Tetragonal TaRuCoIn from first principles

TaRuCoIn was derived from TaRuCoAl (P4mm; itself made from RuAl by substitution) by replacing Al by In.

How was it computed?
We optimised the atoms and lattice with plane-wave PBE in VASP, keeping the symmetry. For comparison we relaxed it with the machine-learned potential PET-OMat-S.

Computing times, on virtual CPUs of a shared server
Method | k-points | One run
PBE (VASP) | 11×11×6 | 4.4 min on 1 CPU
PET-OMat-S | n/a | under 1 s on 1 CPU
One run is the wall time to compute the 4-atom cell from scratch, at fixed geometry with those k-points, plus any analysis of its bands, orbitals and charges, which differs between methods.

In a related crystal, the spin moment per atom still moved on a denser k-mesh. The plasma energy is the unscreened one, from the bands' slopes on the Fermi surface, which was sampled on a fine grid of its own, and not on the k-mesh. It is not the plasmon's energy, which is shifted by transitions between bands. Among metals that have been measured, Drude fits to optical data mostly come within 10% of such values for simple and noble metals. They are up to about 40% lower for transition metals and their compounds, and lower still for strongly correlated ones. The mean over directions is a root mean square. Spin-orbit coupling can matter with Ta: in tests on metals with 5d elements, it lowered the plasma energy by 5% typically and 17% at most. Bulk TaRuCoIn was computed with parallel spins. At its relaxed geometry under PBE, the lower of two antiparallel starts ends within 15 meV per magnetic atom, so the true order is left open.

Where are the atoms?
Tetragonal, P4mm (No. 99), with a = 3.162 Å, c = 6.296 Å
In 1a (0, 0, 0.488)
Co 1b (1/2, 1/2, 0.228)
Ru 1b (1/2, 1/2, 0.775)
Ta 1a (0, 0, 0.009)

What is known of its stability?
At 0 K, PET-OMat-S finds no imaginary vibration in a supercell of 16 atoms.

What does the calculation predict?
Property | Method and value
Formation energy (eV/atom) | PBE gives −0.187, PET-OMat-S gives −0.211
Spin moment per atom (μB) | PBE gives 0.11
Volume per atom (Å³) | PBE gives 15.74, PET-OMat-S gives 15.75
Drude plasma energy (mean over directions), in eV | PBE gives 2.77

It has no band gap in PBE, and the states at the Fermi level are mainly Co d and Ru d.